Computed properties of TiSn3As4 (Pm-3m)

TiSn3As4 was derived from ZrAs (Fm-3m) by replacing 75% of the Zr by Sn in an ordered pattern, then replacing Zr by Ti.

How was it computed?
The geometry is from PBE (VASP, 450 eV cutoff) under symmetry constraints. Values from the machine-learned potential PET-OMat-S follow a separate relaxation.

Computing times, on virtual CPUs of a shared server
Method | k-points | One run
PBE (VASP) | 7×7×7 | 4.2 min on 1 CPU
r2SCAN (VASP) | 7×7×7 | 4.5 min on 2 CPUs
PET-OMat-S | n/a | under 1 s on 1 CPU
One run is the wall time to compute the 8-atom cell from scratch, at fixed geometry with those k-points, plus any analysis of its bands, orbitals and charges, which differs between methods.

The density of states is a broadened average over interpolated bands, and can be 20% or more from the value at the Fermi level itself. The spins were started parallel, and another order may lie lower.

Where are the atoms?
The crystal is cubic (Pm-3m). Its primitive cell in extended XYZ format, in Å:
8
Lattice="0 5.6893 0 0 0 5.6893 5.6893 0 0" pbc="T T T"
As 0 0 0
As 2.845 0 2.845
As 2.845 2.845 0
As 0 2.845 2.845
Sn 2.845 2.845 2.845
Sn 0 2.845 0
Sn 0 0 2.845
Ti 2.845 0 0

What does the calculation predict?
Property | Method and value
Formation energy (eV/atom) | PBE gives −0.104, PET-OMat-S gives −0.117
Spin moment per atom (μB) | PBE gives 0.12
Volume per atom (Å³) | PBE gives 23.02, PET-OMat-S gives 23.10
Bulk modulus (GPa) | PET-OMat-S gives 75
Density of states at E_F (states/eV per atom) | PBE gives 0.64

It has no band gap in PBE, and the states at the Fermi level are mainly Ti d.

What is known of its stability?
At 0 K, PET-OMat-S finds it unstable, with imaginary vibration at the zone centre (down to 40i cm⁻¹).